Relaxed structures: BaCdPt

Biaxial strain was applied to BaCdPt in the (001) plane. Positive strain is tensile. Indices refer to the conventional cell of the ordered crystal (P4/nmm). The atoms and the rest of the lattice relaxed, so that the only stress is the imposed one.

BaCdPt (P4/nmm), relaxed in r2SCAN (VASP):
{"group": "P4/nmm", "origin": 2, "cell": {"a": 4.525, "c": 8.018}, "sites": [["Ba", "2c", 0.25, 0.25, 0.6568], ["Cd", "2a", 0.25, 0.75, 0], ["Pt", "2c", 0.25, 0.25, 0.22]]}

BaCdPt (P4/nmm), relaxed in PBEsol (GPAW):
{"group": "P4/nmm", "origin": 2, "cell": {"a": 4.473, "c": 7.896}, "sites": [["Ba", "2c", 0.25, 0.25, 0.6561], ["Cd", "2a", 0.25, 0.75, 0], ["Pt", "2c", 0.25, 0.25, 0.2188]]}

BaCdPt (P4/nmm), -1.2% biaxial strain in the (001) plane, relaxed in r2SCAN (VASP):
{"group": "P4/nmm", "origin": 2, "cell": {"a": 4.471, "c": 8.146}, "sites": [["Ba", "2c", 0.25, 0.25, 0.6573], ["Cd", "2a", 0.25, 0.75, 0], ["Pt", "2c", 0.25, 0.25, 0.2212]]}

BaCdPt (P4/nmm), -1.2% biaxial strain in the (001) plane, relaxed in PBEsol (GPAW):
{"group": "P4/nmm", "origin": 2, "cell": {"a": 4.421, "c": 8.012}, "sites": [["Ba", "2c", 0.25, 0.25, 0.6562], ["Cd", "2a", 0.25, 0.75, 0], ["Pt", "2c", 0.25, 0.25, 0.22]]}

BaCdPt (P4/nmm), +1.2% biaxial strain in the (001) plane, relaxed in r2SCAN (VASP):
{"group": "P4/nmm", "origin": 2, "cell": {"a": 4.58, "c": 7.891}, "sites": [["Ba", "2c", 0.25, 0.25, 0.6565], ["Cd", "2a", 0.25, 0.75, 0], ["Pt", "2c", 0.25, 0.25, 0.2186]]}

BaCdPt (P4/nmm), +1.2% biaxial strain in the (001) plane, relaxed in PBEsol (GPAW):
{"group": "P4/nmm", "origin": 2, "cell": {"a": 4.529, "c": 7.765}, "sites": [["Ba", "2c", 0.25, 0.25, 0.656], ["Cd", "2a", 0.25, 0.75, 0], ["Pt", "2c", 0.25, 0.25, 0.2172]]}

BaCdPt (P4/nmm), +2.4% biaxial strain in the (001) plane, relaxed in r2SCAN (VASP):
{"group": "P4/nmm", "origin": 2, "cell": {"a": 4.634, "c": 7.766}, "sites": [["Ba", "2c", 0.25, 0.25, 0.6564], ["Cd", "2a", 0.25, 0.75, 0], ["Pt", "2c", 0.25, 0.25, 0.2168]]}

BaCdPt (P4/nmm), +2.4% biaxial strain in the (001) plane, relaxed in PBEsol (GPAW):
{"group": "P4/nmm", "origin": 2, "cell": {"a": 4.582, "c": 7.648}, "sites": [["Ba", "2c", 0.25, 0.25, 0.6562], ["Cd", "2a", 0.25, 0.75, 0], ["Pt", "2c", 0.25, 0.25, 0.2153]]}

BaCdPt (P4/nmm), +2.4% biaxial strain in the (001) plane, other dimensions held, relaxed in r2SCAN (VASP):
{"group": "P4/nmm", "origin": 2, "cell": {"a": 4.634, "c": 8.019}, "sites": [["Ba", "2c", 0.25, 0.25, 0.6605], ["Cd", "2a", 0.25, 0.75, 0], ["Pt", "2c", 0.25, 0.25, 0.2144]]}

BaCdPt (P4/nmm), +2.4% biaxial strain in the (001) plane, other dimensions held, relaxed in PBEsol (GPAW):
{"group": "P4/nmm", "origin": 2, "cell": {"a": 4.582, "c": 7.887}, "sites": [["Ba", "2c", 0.25, 0.25, 0.6599], ["Cd", "2a", 0.25, 0.75, 0], ["Pt", "2c", 0.25, 0.25, 0.2126]]}
